Orthorhombic Na2SiS3 from first principles

This crystal was modelled from Ag2SiS3 (Cmc21) by replacing Ag by Na.

HSE06: hybrid DFT (VASP), gave the structure
r2SCAN: meta-GGA DFT (VASP), relaxed for itself
PET-MAD-S 1.6: machine-learned potential, relaxed for itself

Computing times, on virtual CPUs of a shared Intel Xeon server
Method | k-points | One run
HSE06 (VASP) | 3×3×3 | 4 min on 12 CPUs
r2SCAN (VASP) | 4×4×4 | 5.6 min on 1 CPU
mBJ (VASP) | 4×4×4 | 6 min on 1 CPU
DD-r2SCANH (VASP) | 2×2×2 | 2.5 min on 4 CPUs
PET-MAD-S 1.6 | n/a | under 1 s on 1 CPU
One run is the wall time to compute the 12-atom cell from scratch, at fixed geometry with those k-points, plus any analysis of its bands, orbitals and charges, which differs between methods. One run of DD-r2SCANH (VASP) leaves out the run for its permittivity. Semilocal runs correct the energies, forces and stresses of HSE06 (VASP) for a coarse k-mesh, and a single run's time leaves them out.

The cell's proportions changed by 24% as it relaxed. The formation energy's elemental references include the S8 molecule. The HSE06 k-mesh is coarse, which can put its gap about 0.05 eV off.

The crystal is orthorhombic (Cmc21). Its primitive cell in fractional coordinates:
a, b, c = 7.531, 7.531, 5.801 Å; α, β, γ = 90°, 90°, 61.22°
Si 0.6567 0.3433 0.4933
Si 0.3433 0.6567 0.9933
S 0.6092 0.3908 0.8666
S 0.3908 0.6092 0.3666
S 0.9267 0.3457 0.426
S 0.0733 0.6543 0.926
S 0.6543 0.0733 0.426
S 0.3457 0.9267 0.926
Na 0.0074 0.318 0.9388
Na 0.9926 0.682 0.4388
Na 0.682 0.9926 0.9388
Na 0.318 0.0074 0.4388

Na has 5 S at 2.81 to 3.02 Å; Si has 4 S at 2.08 to 2.20 Å.

Property | HSE06 | r2SCAN | PET-MAD-S 1.6
Band gap (eV) | 4.24 | 3.52 | n/a
Formation energy (eV/atom) | −1.088 | −1.175 | −1.192
Volume per atom (Å³) | 24.03 | 23.75 | 23.79
Bulk modulus (GPa) | n/a | n/a | 32
Harmonic-mean electron mass (m_e) | n/a | 0.770 | n/a
Harmonic-mean hole mass (m_e) | n/a | 1.30 | n/a

In HSE06 the gap is indirect. mBJ in the program VASP disagrees on the harmonic-mean hole mass, giving 1.76 m_e.

At 0 K, PET-MAD-S 1.6 finds no imaginary vibration in a supercell of 24 atoms.